Computed properties of Sc2MgSe4 (R3m)

This crystal was modelled from Sc2ZnO4 (R3m; itself made from InGaZnO4 by substitution) by replacing Zn by Mg, then replacing O by Se.

r2SCAN: meta-GGA DFT (our DFT code), gave the structure
HSE06: hybrid DFT (VASP), relaxed for itself
PBEsol: plane-wave DFT (our DFT code), relaxed for itself
SevenNet-l3i5: machine-learned potential, relaxed for itself

Computing times, on virtual CPUs of a shared AMD EPYC server
Method | k-points | One run
r2SCAN (our DFT code) | 7×7×7 | 84 s on 1 CPU
PBEsol (our DFT code) | 7×7×7 | 48 s on 1 CPU
SCAN+rVV10 (VASP) | 7×7×7 | not given
r2SCAN+D3(BJ)-ATM (our DFT code) | 7×7×7 | 54 s on 1 CPU
DD-PBE0 (our DFT code) | 4×4×4 | 64 s on 2 CPUs
HSE06 (VASP) | 4×4×4 | not given
SevenNet-l3i5 | n/a | under 1 s on 1 CPU
One run is the wall time to compute the 7-atom cell from scratch, at fixed geometry with those k-points, plus any analysis of its bands, orbitals and charges, which differs between methods. One run of DD-PBE0 (our DFT code) leaves out the run for its permittivity. Semilocal runs correct the energies, forces and stresses of HSE06 (VASP) for a coarse k-mesh, and a single run's time leaves them out.

The HSE06 k-mesh is coarse, which can put its gap about 0.05 eV off.

The crystal is trigonal (R3m). Its primitive cell in fractional coordinates:
a, b, c = 4.3, 4.3, 11.753 Å; α, β, γ = 100.54°, 90°, 60°
Se 0.2968 0.4065 0.1097
Se 0.707 0.5859 0.8789
Se 0.119 0.762 0.643
Se 0.8664 0.2672 0.4008
Sc 0.7872 0.4255 0.6383
Sc 0.0018 0.9964 0.9947
Mg 0.2218 0.5564 0.3346

Mg has 4 Se at 2.58 to 2.60 Å.

Property | r2SCAN | HSE06 | PBEsol | SevenNet-l3i5
Band gap (eV) | 0.84 | 1.44 | 0.56 | n/a
Formation energy (eV/atom) | −1.675 | −1.649 | −1.410 | −1.435
Volume per atom (Å³) | 26.28 | 26.25 | 25.69 | 26.71
Mean static permittivity | 18.2 | n/a | 20.5 | n/a
Bulk modulus (GPa) | n/a | n/a | 58 | 51
Harmonic-mean electron mass (m_e) | 1.099 | n/a | 1.145 | n/a
Harmonic-mean hole mass (m_e) | 0.45 | n/a | 0.42 | n/a
Mean electronic permittivity | 6.51 | n/a | 7.59 | n/a
Shear modulus (GPa) | n/a | n/a | 13 | 15

In r2SCAN the gap is indirect; the valence edge is mainly Se p; the conduction edge is mainly Sc d.

A sample of this composition has been made, with a cell that fits Fd-3m (quoted by Glaser et al., 2024).

At 0 K, r2SCAN finds no imaginary vibration at the zone centre.